Computed properties of Hf2TiSe3S3 (P1)

Hf2TiSe3S3 was built from Hf2TiSe6 (R-3; itself made from HfSe2 by substitution) by replacing 50% of the Se by S in an ordered pattern.

Method
Structure relaxed by r2SCAN+D3(BJ) in our DFT code. Relaxed separately: the hybrid HSE06+D3(BJ) (VASP) and rVV10 (our DFT code).

Computing times, on virtual CPUs of a shared AMD EPYC server
Method | k-points | One run
r2SCAN+D3(BJ) (our DFT code) | 6×6×6 | 3.6 min on 2 CPUs
rVV10 (our DFT code) | 6×6×6 | 3.4 min on 1 CPU
r2SCAN+rVV10 (VASP) | 6×6×6 | not given
HSE03 (VASP) | 3×3×3 | not given
HSE06+D3(BJ) (VASP) | 3×3×3 | not given
One run is the wall time to compute the 9-atom cell from scratch, at fixed geometry with those k-points, plus any analysis of its bands, orbitals and charges, which differs between methods. Semilocal runs correct the energies, forces and stresses of HSE03 (VASP) and HSE06+D3(BJ) (VASP) for a coarse k-mesh, and a single run's time leaves them out.

The formation energy's elemental references include the S8 molecule. HSE06+D3(BJ) (VASP): In tests on layered crystals, this functional made a layer's own lattice about 1% too small, and put the layers about 3% too close. The HSE06+D3(BJ) k-mesh is coarse, which can put its gap about 0.05 eV off.

Structure
Triclinic, P1 (No. 1), with a = 6.265 Å, b = 6.273 Å, c = 7.000 Å, α = 63.4°, β = 89.4°, γ = 60.1°
Ti (0.999, 0.006, 0.997)
S (0.922, 0.480, 0.765), (0.396, 0.847, 0.229), (0.606, 0.154, 0.766)
Se (0.085, 0.508, 0.258), (0.240, 0.848, 0.737), (0.755, 0.156, 0.258)
Hf (0.331, 0.329, 0.994), (0.666, 0.672, 0.996)

Hf has 3 S at 2.52 to 2.53 and 3 Se at 2.65 to 2.67 Å; Ti has 3 S at 2.45 and 3 Se at 2.57 to 2.58 Å.

Stability
At 0 K, r2SCAN+D3(BJ) finds no imaginary vibration at the zone centre.

Properties
Property | r2SCAN+D3(BJ) | HSE06+D3(BJ) | rVV10
Band gap (eV) | 0.55 | 0.72 | 0.26
Formation energy (eV/atom) | −1.616 | −1.596 | −1.400
Volume per atom (Å³) | 22.80 | 21.21 | 23.32
Bulk modulus (GPa) | n/a | n/a | 38
Harmonic-mean hole mass (m_e) | 0.29 | n/a | n/a
Shear modulus (GPa) | n/a | n/a | 24

In r2SCAN+D3(BJ) the gap is indirect; the valence edge is mainly Se p and S p; the conduction edge is mainly Ti d and Hf d. VdW-DF2 in the program VASP disagrees on the volume per atom, giving 25.32 Å³.